Relaxed structures: SnSSe

Sheets with different numbers of (0001) layers were taken from layered SnSSe, stacked as in the bulk. Indices refer to the conventional cell of the ordered crystal (P63mc). Each sheet stands free in vacuum, and its atoms and in-plane lattice relaxed.

SnSSe (P63mc), relaxed in PBE+D3(BJ) (Quantum ESPRESSO):
{"group": "P6_3mc", "cell": {"a": 3.751, "c": 11.906}, "sites": [["S", "2a", 0, 0, 0.4977], ["Se", "2b", "1/3", "2/3", 0.2562], ["Sn", "2b", "1/3", "2/3", 0.6211]]}

A sheet of SnSSe (P63mc), 1 layer, relaxed in PBE+D3(BJ) (Quantum ESPRESSO):
3
Lattice="3.7423 0 0 -1.8711 3.2409 0 0 0 16.0775" pbc="T T F"
Se 1.871 1.08 6.493
Sn 0 2.161 8.115
S 0 0 9.579

A sheet of SnSSe (P63mc), 2 layers, relaxed in PBE+D3(BJ) (Quantum ESPRESSO):
6
Lattice="3.7484 0 0 -1.8742 3.2462 0 0 0 22.0377" pbc="T T F"
Se 1.874 1.082 6.484
Sn 0 2.164 8.101
S 0 0 9.565
Se 0 2.164 12.469
Sn 1.874 1.082 14.087
S 0 0 15.549

A sheet of SnSSe (P63mc), 3 layers, relaxed in PBE+D3(BJ) (Quantum ESPRESSO):
9
Lattice="3.7536 0 0 -1.8768 3.2507 0 0 0 27.9978" pbc="T T F"
Se 1.877 1.084 6.485
Sn 0 2.167 8.101
S 0 0 9.563
Se 0 2.167 12.462
Sn 1.877 1.084 14.075
S 0 0 15.537
Se 1.877 1.084 18.429
Sn 0 2.167 20.045
S 0 0 21.506
